Relaxed structures: Cu2ZnSnO4

In Cu2ZnSnO4, every Sn atom was replaced by Si or Hf. Each began in the structure of Cu2ZnSnO4, and the atoms and the lattice relaxed within its symmetry.

Cu2ZnSnO4 (P-3m1), unstable to distortion according to a learned potential, relaxed in PBE (VASP):
{"group": "P-3m1", "cell": {"a": 3.312, "c": 11.555}, "sites": [["Cu", "2d", "1/3", "2/3", 0.2399], ["O", "2d", "1/3", "2/3", 0.0859], ["O", "2d", "1/3", "2/3", 0.4048], ["Sn", "1b", 0, 0, 0.5], ["Zn", "1a", 0, 0, 0]]}
